Relaxed structures: Zr3Ta2AlC2

One point defect at a time was put into Zr3Ta2AlC2: Zr vacancy (site 2 of 3); Zr vacancy (site 3 of 3); Ta vacancy (site 1 of 2). The perfect cell has 32 atoms. Its lattice was held, and the atoms relaxed.

Zr3Ta2AlC2 (P3m1), relaxed in r2SCAN+rVV10+SOC:
{"group": "P3m1", "cell": {"a": 3.186, "c": 14.987}, "sites": [["Al", "1b", "1/3", "2/3", 0.7401], ["C", "1a", 0, 0, 0.5127], ["C", "1a", 0, 0, 0.9862], ["Ta", "1b", "1/3", "2/3", 0.4319], ["Ta", "1c", "2/3", "1/3", 0.5935], ["Zr", "1b", "1/3", "2/3", 0.0756], ["Zr", "1c", "2/3", "1/3", 0.2604], ["Zr", "1c", "2/3", "1/3", 0.8996]]}

A neutral Zr vacancy (site 2 of 3) in Zr3Ta2AlC2 (P3m1), 32-atom cell, relaxed in r2SCAN:
{"group": "P3m1", "cell": {"a": 6.385, "c": 15.028}, "sites": [["Al", "1b", "1/3", "2/3", 0.2602], ["Al", "3d", 0.3162, 0.1581, 0.2593], ["C", "1c", "2/3", "1/3", 0.0159], ["C", "1c", "2/3", "1/3", 0.4882], ["C", "3d", 0.1669, 0.3338, 0.4875], ["C", "3d", 0.1741, 0.3483, 0.0094], ["Ta", "1a", 0, 0, 0.4093], ["Ta", "1b", "1/3", "2/3", 0.5671], ["Ta", "3d", 0.3333, 0.1666, 0.5695], ["Ta", "3d", 0.5007, 0.0015, 0.4072], ["Zr", "1a", 0, 0, 0.7449], ["Zr", "1b", "1/3", "2/3", 0.922], ["Zr", "3d", 0.0035, 0.5018, 0.0989], ["Zr", "3d", 0.3268, 0.1634, 0.9292], ["Zr", "3d", 0.5007, 0.0014, 0.7365]]}

A neutral Zr vacancy (site 2 of 3) in Zr3Ta2AlC2 (P3m1), 32-atom cell, relaxed in PBEsol:
{"group": "P3m1", "cell": {"a": 6.332, "c": 14.935}, "sites": [["Al", "1b", "1/3", "2/3", 0.2594], ["Al", "3d", 0.3186, 0.1593, 0.2588], ["C", "1c", "2/3", "1/3", 0.0145], ["C", "1c", "2/3", "1/3", 0.4887], ["C", "3d", 0.1668, 0.3336, 0.4882], ["C", "3d", 0.1734, 0.3468, 0.0094], ["Ta", "1a", 0, 0, 0.4092], ["Ta", "1b", "1/3", "2/3", 0.568], ["Ta", "3d", 0.3333, 0.1667, 0.5696], ["Ta", "3d", 0.5005, 0.001, 0.4077], ["Zr", "1a", 0, 0, 0.7441], ["Zr", "1b", "1/3", "2/3", 0.9212], ["Zr", "3d", 0.0032, 0.5016, 0.0982], ["Zr", "3d", 0.3279, 0.1639, 0.9286], ["Zr", "3d", 0.5007, 0.0013, 0.7379]]}

A neutral Zr vacancy (site 2 of 3) in Zr3Ta2AlC2 (P3m1), 32-atom cell, relaxed in r2SCAN+rVV10+SOC:
{"group": "P3m1", "cell": {"a": 6.371, "c": 14.987}, "sites": [["Al", "1c", "2/3", "1/3", 0.2602], ["Al", "3d", 0.1751, 0.3503, 0.259], ["C", "1a", 0, 0, 0.0156], ["C", "1a", 0, 0, 0.4884], ["C", "3d", 0.5002, 0.0004, 0.4877], ["C", "3d", 0.5072, 0.0145, 0.0094], ["Ta", "1b", "1/3", "2/3", 0.4092], ["Ta", "1c", "2/3", "1/3", 0.5675], ["Ta", "3d", "1/6", "1/3", 0.5697], ["Ta", "3d", 0.3319, 0.1659, 0.4071], ["Zr", "1b", "1/3", "2/3", 0.7446], ["Zr", "1c", "2/3", "1/3", 0.9215], ["Zr", "3d", 0.1698, 0.3397, 0.9287], ["Zr", "3d", 0.332, 0.166, 0.7372], ["Zr", "3d", 0.3367, 0.1684, 0.0989]]}

A neutral Zr vacancy (site 3 of 3) in Zr3Ta2AlC2 (P3m1), 32-atom cell, relaxed in r2SCAN:
{"group": "P3m1", "cell": {"a": 6.385, "c": 15.028}, "sites": [["Al", "1a", 0, 0, 0.2588], ["Al", "3d", 0.0075, 0.5037, 0.2601], ["C", "1b", "1/3", "2/3", 0.0121], ["C", "1b", "1/3", "2/3", 0.4863], ["C", "3d", 0.3333, 0.1666, 0.4864], ["C", "3d", 0.3463, 0.1732, 0.0174], ["Ta", "1a", 0, 0, 0.568], ["Ta", "1c", "2/3", "1/3", 0.4055], ["Ta", "3d", 0.0006, 0.5003, 0.567], ["Ta", "3d", 0.1664, 0.3328, 0.4066], ["Zr", "1c", "2/3", "1/3", 0.1064], ["Zr", "1c", "2/3", "1/3", 0.7361], ["Zr", "3d", 0.1642, 0.3284, 0.0977], ["Zr", "3d", 0.1716, 0.3432, 0.7359], ["Zr", "3d", 0.5046, 0.0092, 0.9296]]}

A neutral Zr vacancy (site 3 of 3) in Zr3Ta2AlC2 (P3m1), 32-atom cell, relaxed in PBEsol:
{"group": "P3m1", "cell": {"a": 6.332, "c": 14.935}, "sites": [["Al", "1a", 0, 0, 0.2581], ["Al", "3d", 0.0058, 0.5029, 0.2595], ["C", "1b", "1/3", "2/3", 0.0119], ["C", "1b", "1/3", "2/3", 0.487], ["C", "3d", 0.3331, 0.1665, 0.4873], ["C", "3d", 0.345, 0.1725, 0.0161], ["Ta", "1a", 0, 0, 0.5686], ["Ta", "1c", "2/3", "1/3", 0.4063], ["Ta", "3d", 0.0008, 0.5004, 0.5675], ["Ta", "3d", 0.1664, 0.3328, 0.4072], ["Zr", "1c", "2/3", "1/3", 0.1051], ["Zr", "1c", "2/3", "1/3", 0.7365], ["Zr", "3d", 0.1643, 0.3287, 0.097], ["Zr", "3d", 0.1718, 0.3435, 0.7376], ["Zr", "3d", 0.5039, 0.0077, 0.9285]]}

A neutral Zr vacancy (site 3 of 3) in Zr3Ta2AlC2 (P3m1), 32-atom cell, relaxed in r2SCAN+rVV10+SOC:
{"group": "P3m1", "cell": {"a": 6.371, "c": 14.987}, "sites": [["Al", "1a", 0, 0, 0.2586], ["Al", "3d", 0.0073, 0.5036, 0.26], ["C", "1b", "1/3", "2/3", 0.0119], ["C", "1b", "1/3", "2/3", 0.4866], ["C", "3d", 0.3333, 0.1666, 0.4867], ["C", "3d", 0.3458, 0.1729, 0.0168], ["Ta", "1a", 0, 0, 0.5684], ["Ta", "1c", "2/3", "1/3", 0.4055], ["Ta", "3d", 0.0006, 0.5003, 0.5674], ["Ta", "3d", 0.1664, 0.3328, 0.4066], ["Zr", "1c", "2/3", "1/3", 0.1061], ["Zr", "1c", "2/3", "1/3", 0.7364], ["Zr", "3d", 0.1642, 0.3284, 0.0976], ["Zr", "3d", 0.1711, 0.3422, 0.7366], ["Zr", "3d", 0.5044, 0.0088, 0.9289]]}

A neutral Ta vacancy (site 1 of 2) in Zr3Ta2AlC2 (P3m1), 32-atom cell, relaxed in r2SCAN:
{"group": "P3m1", "cell": {"a": 6.385, "c": 15.028}, "sites": [["Al", "1a", 0, 0, 0.2614], ["Al", "3d", 0.0096, 0.5048, 0.2608], ["C", "1b", "1/3", "2/3", 0.0131], ["C", "1b", "1/3", "2/3", 0.4909], ["C", "3d", 0.3334, 0.1667, 0.0133], ["C", "3d", 0.3445, 0.1722, 0.4863], ["Ta", "1c", "2/3", "1/3", 0.4], ["Ta", "3d", 0.1631, 0.3263, 0.4124], ["Ta", "3d", 0.5056, 0.0112, 0.5657], ["Zr", "1a", 0, 0, 0.9228], ["Zr", "1c", "2/3", "1/3", 0.1017], ["Zr", "1c", "2/3", "1/3", 0.7363], ["Zr", "3d", 0.0005, 0.5002, 0.9242], ["Zr", "3d", 0.1666, 0.3332, 0.0992], ["Zr", "3d", 0.1726, 0.3453, 0.7399]]}

A neutral Ta vacancy (site 1 of 2) in Zr3Ta2AlC2 (P3m1), 32-atom cell, relaxed in PBEsol:
{"group": "P3m1", "cell": {"a": 6.332, "c": 14.935}, "sites": [["Al", "1a", 0, 0, 0.2609], ["Al", "3d", 0.0078, 0.5039, 0.2601], ["C", "1b", "1/3", "2/3", 0.0127], ["C", "1b", "1/3", "2/3", 0.4912], ["C", "3d", 0.3334, 0.1667, 0.0123], ["C", "3d", 0.3426, 0.1713, 0.4874], ["Ta", "1c", "2/3", "1/3", 0.4011], ["Ta", "3d", 0.1636, 0.3271, 0.4123], ["Ta", "3d", 0.505, 0.01, 0.5668], ["Zr", "1a", 0, 0, 0.9223], ["Zr", "1c", "2/3", "1/3", 0.1009], ["Zr", "1c", "2/3", "1/3", 0.7371], ["Zr", "3d", 0.0008, 0.5004, 0.9238], ["Zr", "3d", 0.1664, 0.3328, 0.0988], ["Zr", "3d", 0.173, 0.346, 0.7404]]}

A neutral Ta vacancy (site 1 of 2) in Zr3Ta2AlC2 (P3m1), 32-atom cell, relaxed in r2SCAN+rVV10+SOC:
{"group": "P3m1", "cell": {"a": 6.371, "c": 14.987}, "sites": [["Al", "1a", 0, 0, 0.2614], ["Al", "3d", 0.0098, 0.5049, 0.2607], ["C", "1b", "1/3", "2/3", 0.0129], ["C", "1b", "1/3", "2/3", 0.4911], ["C", "3d", 0.3334, 0.1667, 0.0131], ["C", "3d", 0.3438, 0.1719, 0.4866], ["Ta", "1c", "2/3", "1/3", 0.4002], ["Ta", "3d", 0.1632, 0.3265, 0.4124], ["Ta", "3d", 0.5055, 0.011, 0.5662], ["Zr", "1a", 0, 0, 0.9222], ["Zr", "1c", "2/3", "1/3", 0.1017], ["Zr", "1c", "2/3", "1/3", 0.7368], ["Zr", "3d", 0.0005, 0.5002, 0.9236], ["Zr", "3d", 0.1665, 0.3331, 0.0992], ["Zr", "3d", 0.1723, 0.3445, 0.74]]}
